Relaxed structures: H2SeO4

A uniaxial stress strained H2SeO4 along [010]. Positive strain is tensile. The atoms and the rest of the lattice relaxed, so that the only stress is the imposed one.

H2SeO4 (P212121), relaxed in r2SCAN+D3(BJ) (VASP):
{"group": "P2_12_12_1", "cell": {"a": 4.567, "b": 8.074, "c": 8.221}, "sites": [["H", "4a", 0.1957, 0.2715, 0.296], ["H", "4a", 0.2404, 0.9567, 0.5011], ["O", "4a", 0.0357, 0.6273, 0.2244], ["O", "4a", 0.0462, 0.3586, 0.9656], ["O", "4a", 0.0698, 0.9794, 0.982], ["O", "4a", 0.1529, 0.6434, 0.8288], ["Se", "4a", 0.1883, 0.5398, 0.3802]]}

H2SeO4 (P212121), relaxed in rev-vdW-DF2 (VASP):
{"group": "P2_12_12_1", "cell": {"a": 4.618, "b": 8.184, "c": 8.361}, "sites": [["H", "4a", 0.1945, 0.2726, 0.2948], ["H", "4a", 0.2393, 0.9574, 0.5042], ["O", "4a", 0.0353, 0.6277, 0.2232], ["O", "4a", 0.0459, 0.3588, 0.9637], ["O", "4a", 0.071, 0.9787, 0.9839], ["O", "4a", 0.1519, 0.6432, 0.8268], ["Se", "4a", 0.1878, 0.5402, 0.3783]]}

H2SeO4 (P212121), -0.5% uniaxial strain along [010], relaxed in r2SCAN+D3(BJ) (VASP):
{"group": "P2_12_12_1", "cell": {"a": 4.568, "b": 8.031, "c": 8.238}, "sites": [["H", "4a", 0.1968, 0.2705, 0.2958], ["H", "4a", 0.2413, 0.9567, 0.5013], ["O", "4a", 0.0365, 0.6274, 0.2248], ["O", "4a", 0.0457, 0.3581, 0.9656], ["O", "4a", 0.0691, 0.979, 0.9822], ["O", "4a", 0.1517, 0.6441, 0.8291], ["Se", "4a", 0.189, 0.5397, 0.3804]]}

H2SeO4 (P212121), -0.5% uniaxial strain along [010], relaxed in rev-vdW-DF2 (VASP):
{"group": "P2_12_12_1", "cell": {"a": 4.62, "b": 8.142, "c": 8.376}, "sites": [["H", "4a", 0.1955, 0.2715, 0.2947], ["H", "4a", 0.24, 0.9575, 0.5042], ["O", "4a", 0.0361, 0.6277, 0.2236], ["O", "4a", 0.0454, 0.3585, 0.9639], ["O", "4a", 0.0705, 0.9783, 0.9839], ["O", "4a", 0.1509, 0.6442, 0.8272], ["Se", "4a", 0.1885, 0.54, 0.3786]]}

H2SeO4 (P212121), +0.5% uniaxial strain along [010], relaxed in r2SCAN+D3(BJ) (VASP):
{"group": "P2_12_12_1", "cell": {"a": 4.566, "b": 8.112, "c": 8.21}, "sites": [["H", "4a", 0.1947, 0.2727, 0.2963], ["H", "4a", 0.2397, 0.9565, 0.501], ["O", "4a", 0.0351, 0.6274, 0.2242], ["O", "4a", 0.0467, 0.3589, 0.9655], ["O", "4a", 0.0703, 0.98, 0.9819], ["O", "4a", 0.154, 0.6425, 0.8287], ["Se", "4a", 0.1877, 0.54, 0.38]]}

H2SeO4 (P212121), +0.5% uniaxial strain along [010], relaxed in rev-vdW-DF2 (VASP):
{"group": "P2_12_12_1", "cell": {"a": 4.617, "b": 8.224, "c": 8.348}, "sites": [["H", "4a", 0.1934, 0.2737, 0.2951], ["H", "4a", 0.2386, 0.9573, 0.504], ["O", "4a", 0.0344, 0.6277, 0.223], ["O", "4a", 0.0463, 0.3591, 0.9635], ["O", "4a", 0.0715, 0.9793, 0.9836], ["O", "4a", 0.153, 0.6424, 0.8267], ["Se", "4a", 0.1872, 0.5404, 0.3781]]}

H2SeO4 (P212121), +1% uniaxial strain along [010], relaxed in r2SCAN+D3(BJ) (VASP):
{"group": "P2_12_12_1", "cell": {"a": 4.565, "b": 8.152, "c": 8.201}, "sites": [["H", "4a", 0.1936, 0.2737, 0.2965], ["H", "4a", 0.2389, 0.9563, 0.501], ["O", "4a", 0.0343, 0.6273, 0.224], ["O", "4a", 0.0472, 0.3592, 0.9653], ["O", "4a", 0.0709, 0.9806, 0.9818], ["O", "4a", 0.1552, 0.6418, 0.8287], ["Se", "4a", 0.187, 0.5402, 0.3798]]}

H2SeO4 (P212121), +1% uniaxial strain along [010], relaxed in rev-vdW-DF2 (VASP):
{"group": "P2_12_12_1", "cell": {"a": 4.615, "b": 8.265, "c": 8.34}, "sites": [["H", "4a", 0.1926, 0.2749, 0.2948], ["H", "4a", 0.2378, 0.9575, 0.5044], ["O", "4a", 0.0337, 0.6279, 0.2225], ["O", "4a", 0.0469, 0.3596, 0.9632], ["O", "4a", 0.0722, 0.9794, 0.9842], ["O", "4a", 0.1538, 0.6414, 0.8257], ["Se", "4a", 0.1865, 0.5405, 0.3775]]}

H2SeO4 (P212121), +1% uniaxial strain along [010], other dimensions held, relaxed in r2SCAN+D3(BJ) (VASP):
{"group": "P2_12_12_1", "cell": {"a": 4.567, "b": 8.152, "c": 8.223}, "sites": [["H", "4a", 0.1932, 0.2739, 0.2968], ["H", "4a", 0.2388, 0.9561, 0.5005], ["O", "4a", 0.0341, 0.627, 0.225], ["O", "4a", 0.0475, 0.3593, 0.9657], ["O", "4a", 0.071, 0.981, 0.9811], ["O", "4a", 0.1558, 0.6419, 0.8297], ["Se", "4a", 0.1866, 0.5402, 0.3806]]}

H2SeO4 (P212121), +1% uniaxial strain along [010], other dimensions held, relaxed in rev-vdW-DF2 (VASP):
{"group": "P2_12_12_1", "cell": {"a": 4.618, "b": 8.265, "c": 8.362}, "sites": [["H", "4a", 0.1922, 0.2749, 0.2945], ["H", "4a", 0.2376, 0.9577, 0.5047], ["O", "4a", 0.0335, 0.6279, 0.2229], ["O", "4a", 0.0474, 0.3599, 0.9632], ["O", "4a", 0.0724, 0.9793, 0.9845], ["O", "4a", 0.1544, 0.6415, 0.8256], ["Se", "4a", 0.1862, 0.5404, 0.3776]]}
